Relaxed structures: Sc2AuIn

In Sc2AuIn at 1 GPa, every Au atom was replaced by Cu, Ru or Ag. Each began in the structure of Sc2AuIn, and the atoms and the lattice relaxed at 1 GPa within its symmetry.

Sc2AuIn (P4/mmm), at 1 GPa, relaxed in LDA (our DFT code):
{"group": "P4/mmm", "cell": {"a": 3.274, "c": 7.242}, "sites": [["Au", "1c", 0.5, 0.5, 0], ["In", "1d", 0.5, 0.5, 0.5], ["Sc", "2g", 0, 0, 0.2318]]}

Sc2AuIn (P4/mmm), at 1 GPa, relaxed in revTPSS (VASP):
{"group": "P4/mmm", "cell": {"a": 3.331, "c": 7.298}, "sites": [["Au", "1c", 0.5, 0.5, 0], ["In", "1d", 0.5, 0.5, 0.5], ["Sc", "2g", 0, 0, 0.2322]]}

Sc2AuIn (P4/mmm), at 1 GPa, relaxed in r2SCAN-L (VASP):
{"group": "P4/mmm", "cell": {"a": 3.357, "c": 7.375}, "sites": [["Au", "1c", 0.5, 0.5, 0], ["In", "1d", 0.5, 0.5, 0.5], ["Sc", "2g", 0, 0, 0.2318]]}

Sc2AuIn (P4/mmm), at 1 GPa, relaxed in HSE03 (our DFT code):
{"group": "P4/mmm", "cell": {"a": 3.398, "c": 7.224}, "sites": [["Au", "1c", 0.5, 0.5, 0], ["In", "1d", 0.5, 0.5, 0.5], ["Sc", "2g", 0, 0, 0.2305]]}

Sc2CuIn (P4/mmm), at 1 GPa, relaxed in r2SCAN (our DFT code):
{"group": "P4/mmm", "cell": {"a": 3.318, "c": 7.063}, "sites": [["Cu", "1c", 0.5, 0.5, 0], ["In", "1d", 0.5, 0.5, 0.5], ["Sc", "2g", 0, 0, 0.2176]]}

Sc2CuIn (P4/mmm), at 1 GPa, relaxed in PBEsol (VASP):
{"group": "P4/mmm", "cell": {"a": 3.281, "c": 7.037}, "sites": [["Cu", "1c", 0.5, 0.5, 0], ["In", "1d", 0.5, 0.5, 0.5], ["Sc", "2g", 0, 0, 0.2184]]}

Sc2CuIn (P4/mmm), at 1 GPa, relaxed in LDA (our DFT code):
{"group": "P4/mmm", "cell": {"a": 3.236, "c": 6.951}, "sites": [["Cu", "1c", 0.5, 0.5, 0], ["In", "1d", 0.5, 0.5, 0.5], ["Sc", "2g", 0, 0, 0.2181]]}

Sc2CuIn (P4/mmm), at 1 GPa, relaxed in revTPSS (VASP):
{"group": "P4/mmm", "cell": {"a": 3.288, "c": 7.027}, "sites": [["Cu", "1c", 0.5, 0.5, 0], ["In", "1d", 0.5, 0.5, 0.5], ["Sc", "2g", 0, 0, 0.2189]]}

Sc2CuIn (P4/mmm), at 1 GPa, relaxed in r2SCAN-L (VASP):
{"group": "P4/mmm", "cell": {"a": 3.314, "c": 7.108}, "sites": [["Cu", "1c", 0.5, 0.5, 0], ["In", "1d", 0.5, 0.5, 0.5], ["Sc", "2g", 0, 0, 0.2179]]}

Sc2CuIn (P4/mmm), at 1 GPa, relaxed in HSE06 (our DFT code):
{"group": "P4/mmm", "cell": {"a": 3.339, "c": 7.064}, "sites": [["Cu", "1c", 0.5, 0.5, 0], ["In", "1d", 0.5, 0.5, 0.5], ["Sc", "2g", 0, 0, 0.2191]]}

Sc2CuIn (P4/mmm), at 1 GPa, relaxed in HSE03 (our DFT code):
{"group": "P4/mmm", "cell": {"a": 3.334, "c": 7.098}, "sites": [["Cu", "1c", 0.5, 0.5, 0], ["In", "1d", 0.5, 0.5, 0.5], ["Sc", "2g", 0, 0, 0.2195]]}

Sc2RuIn (P4/mmm), at 1 GPa, relaxed in r2SCAN (our DFT code):
{"group": "P4/mmm", "cell": {"a": 3.272, "c": 7.163}, "sites": [["In", "1d", 0.5, 0.5, 0.5], ["Ru", "1c", 0.5, 0.5, 0], ["Sc", "2g", 0, 0, 0.2115]]}

Sc2RuIn (P4/mmm), at 1 GPa, relaxed in PBEsol (VASP):
{"group": "P4/mmm", "cell": {"a": 3.238, "c": 7.125}, "sites": [["In", "1d", 0.5, 0.5, 0.5], ["Ru", "1c", 0.5, 0.5, 0], ["Sc", "2g", 0, 0, 0.2119]]}

Sc2RuIn (P4/mmm), at 1 GPa, relaxed in LDA (our DFT code):
{"group": "P4/mmm", "cell": {"a": 3.203, "c": 7.038}, "sites": [["In", "1d", 0.5, 0.5, 0.5], ["Ru", "1c", 0.5, 0.5, 0], ["Sc", "2g", 0, 0, 0.2124]]}

Sc2RuIn (P4/mmm), at 1 GPa, relaxed in revTPSS (VASP):
{"group": "P4/mmm", "cell": {"a": 3.257, "c": 7.096}, "sites": [["In", "1d", 0.5, 0.5, 0.5], ["Ru", "1c", 0.5, 0.5, 0], ["Sc", "2g", 0, 0, 0.2138]]}

Sc2RuIn (P4/mmm), at 1 GPa, relaxed in r2SCAN-L (VASP):
{"group": "P4/mmm", "cell": {"a": 3.278, "c": 7.181}, "sites": [["In", "1d", 0.5, 0.5, 0.5], ["Ru", "1c", 0.5, 0.5, 0], ["Sc", "2g", 0, 0, 0.2121]]}

Sc2RuIn (P4/mmm), at 1 GPa, relaxed in HSE06 (our DFT code):
{"group": "P4/mmm", "cell": {"a": 3.311, "c": 6.943}, "sites": [["In", "1d", 0.5, 0.5, 0.5], ["Ru", "1c", 0.5, 0.5, 0], ["Sc", "2g", 0, 0, 0.2145]]}

Sc2RuIn (P4/mmm), at 1 GPa, relaxed in HSE03 (our DFT code):
{"group": "P4/mmm", "cell": {"a": 3.307, "c": 6.976}, "sites": [["In", "1d", 0.5, 0.5, 0.5], ["Ru", "1c", 0.5, 0.5, 0], ["Sc", "2g", 0, 0, 0.2142]]}

Sc2AgIn (P4/mmm), at 1 GPa, relaxed in r2SCAN (our DFT code):
{"group": "P4/mmm", "cell": {"a": 3.402, "c": 7.232}, "sites": [["Ag", "1c", 0.5, 0.5, 0], ["In", "1d", 0.5, 0.5, 0.5], ["Sc", "2g", 0, 0, 0.2351]]}

Sc2AgIn (P4/mmm), at 1 GPa, relaxed in PBEsol (VASP):
{"group": "P4/mmm", "cell": {"a": 3.355, "c": 7.214}, "sites": [["Ag", "1c", 0.5, 0.5, 0], ["In", "1d", 0.5, 0.5, 0.5], ["Sc", "2g", 0, 0, 0.2353]]}

Sc2AgIn (P4/mmm), at 1 GPa, relaxed in LDA (our DFT code):
{"group": "P4/mmm", "cell": {"a": 3.3, "c": 7.172}, "sites": [["Ag", "1c", 0.5, 0.5, 0], ["In", "1d", 0.5, 0.5, 0.5], ["Sc", "2g", 0, 0, 0.2354]]}

Sc2AgIn (P4/mmm), at 1 GPa, relaxed in revTPSS (VASP):
{"group": "P4/mmm", "cell": {"a": 3.369, "c": 7.207}, "sites": [["Ag", "1c", 0.5, 0.5, 0], ["In", "1d", 0.5, 0.5, 0.5], ["Sc", "2g", 0, 0, 0.2358]]}

Sc2AgIn (P4/mmm), at 1 GPa, relaxed in r2SCAN-L (VASP):
{"group": "P4/mmm", "cell": {"a": 3.399, "c": 7.266}, "sites": [["Ag", "1c", 0.5, 0.5, 0], ["In", "1d", 0.5, 0.5, 0.5], ["Sc", "2g", 0, 0, 0.236]]}

Sc2AgIn (P4/mmm), at 1 GPa, relaxed in HSE06 (our DFT code):
{"group": "P4/mmm", "cell": {"a": 3.435, "c": 7.15}, "sites": [["Ag", "1c", 0.5, 0.5, 0], ["In", "1d", 0.5, 0.5, 0.5], ["Sc", "2g", 0, 0, 0.2354]]}

Sc2AgIn (P4/mmm), at 1 GPa, relaxed in HSE03 (our DFT code):
{"group": "P4/mmm", "cell": {"a": 3.435, "c": 7.169}, "sites": [["Ag", "1c", 0.5, 0.5, 0], ["In", "1d", 0.5, 0.5, 0.5], ["Sc", "2g", 0, 0, 0.2353]]}
